Zr2TiSiO8 (I-4m2)

This crystal was built from Hf2SnSiO8 (I-4m2; itself made from HfSiO4 by substitution) by replacing Sn by Ti, then replacing Hf by Zr.

The geometry is from PBE (VASP, 520 eV cutoff) under symmetry constraints. Values from the machine-learned potential MACE-MPA-0 follow a separate relaxation.

Computing times, on virtual CPUs of a shared server
Method | k-points | One run
PBE (VASP) | 5×5×5 | 2 min on 1 CPU
MACE-MPA-0 | n/a | under 1 s on 1 CPU
One run is the wall time to compute the 12-atom cell from scratch, at fixed geometry with those k-points, plus any analysis of its bands, orbitals and charges, which differs between methods.

The crystal is tetragonal (I-4m2). Its primitive cell in fractional coordinates:
a, b, c = 5.71, 5.71, 5.71 Å; α, β, γ = 107.29°, 107.29°, 113.93°
O 0.4924 0.6753 0.8171
O 0.9498 0.2573 0.3075
O 0.9498 0.6423 0.6925
O 0.8582 0.6753 0.1829
O 0.3247 0.5076 0.1829
O 0.7427 0.0502 0.6925
O 0.3577 0.0502 0.3075
O 0.3247 0.1418 0.8171
Si 0.5 0.5 0
Ti 0.75 0.25 0.5
Zr 0 0 0
Zr 0.25 0.75 0.5

Zr has 8 O at 2.10 to 2.37 Å; Ti has 4 O at 1.80 Å; Si has 4 O at 1.65 Å.

Property | Method and value
Band gap (eV) | PBE gives 3.50
Formation energy (eV/atom) | PBE gives −3.160, MACE-MPA-0 gives −3.273
Volume per atom (Å³) | PBE gives 11.89, MACE-MPA-0 gives 12.07
Mean static permittivity | PBE gives 18.6
Bulk modulus (GPa) | PBE gives 195, MACE-MPA-0 gives 194
Harmonic-mean electron mass (m_e) | PBE gives 1.614
Harmonic-mean hole mass (m_e) | PBE gives 4.31
Long-wavelength refractive index | PBE gives 2.17
Shear modulus (GPa) | PBE gives 71, MACE-MPA-0 gives 71

In PBE the gap is direct; the valence edge is mainly O p; the conduction edge is mainly Ti d and Zr d.

At 0 K, PBE finds no imaginary vibration at the zone centre.